Relaxed structures: LaBiO3

In LaBiO3, every La atom was replaced by Y, In or Lu. Each began in the structure of LaBiO3, and the atoms and the lattice relaxed within its symmetry.

LaBiO3 (R-3), relaxed in r2SCAN:
{"group": "R-3", "cell": {"a": 6.328, "c": 14.958}, "sites": [["Bi", "6c", 0, 0, 0.3525], ["La", "6c", 0, 0, 0.1304], ["O", "18f", 0.0353, 0.2782, 0.7429]]}

LaBiO3 (R-3), relaxed in PBEsol:
{"group": "R-3", "cell": {"a": 6.263, "c": 14.882}, "sites": [["Bi", "6c", 0, 0, 0.3545], ["La", "6c", 0, 0, 0.1315], ["O", "18f", 0.0281, 0.2791, 0.7443]]}

YBiO3 (R-3), relaxed in r2SCAN:
{"group": "R-3", "cell": {"a": 6.026, "c": 14.753}, "sites": [["Bi", "6c", 0, 0, 0.3571], ["O", "18f", 0.0424, 0.2902, 0.7465], ["Y", "6c", 0, 0, 0.1389]]}

YBiO3 (R-3), relaxed in PBEsol:
{"group": "R-3", "cell": {"a": 5.976, "c": 14.765}, "sites": [["Bi", "6c", 0, 0, 0.3585], ["O", "18f", 0.0371, 0.7455, 0.7478], ["Y", "6c", 0, 0, 0.14]]}

InBiO3 (R-3), relaxed in r2SCAN:
{"group": "R-3", "cell": {"a": 5.831, "c": 14.598}, "sites": [["Bi", "6c", 0, 0, 0.3633], ["In", "6c", 0, 0, 0.1432], ["O", "18f", 0.0366, 0.6242, 0.4158]]}

InBiO3 (R-3), relaxed in PBEsol:
{"group": "R-3", "cell": {"a": 5.806, "c": 14.753}, "sites": [["Bi", "6c", 0, 0, 0.3632], ["In", "6c", 0, 0, 0.1442], ["O", "18f", 0.0354, 0.6294, 0.4171]]}

LuBiO3 (R-3), relaxed in PBEsol:
{"group": "R-3", "cell": {"a": 5.885, "c": 14.727}, "sites": [["Bi", "6c", 0, 0, 0.3602], ["Lu", "6c", 0, 0, 0.1421], ["O", "18f", 0.0378, 0.412, 0.4156]]}

LuBiO3 (R-3), held on the lattice of LaBiO3, relaxed in r2SCAN:
{"group": "R-3", "cell": {"a": 6.328, "c": 14.963}, "sites": [["Bi", "6c", 0, 0, 0.345], ["Lu", "6c", 0, 0, 0.1381], ["O", "18f", 0.0442, 0.4497, 0.416]]}

LuBiO3 (R-3), held on the lattice of LaBiO3, relaxed in PBEsol:
{"group": "R-3", "cell": {"a": 6.263, "c": 14.882}, "sites": [["Bi", "6c", 0, 0, 0.3478], ["Lu", "6c", 0, 0, 0.1391], ["O", "18f", 0.0436, 0.4374, 0.4166]]}
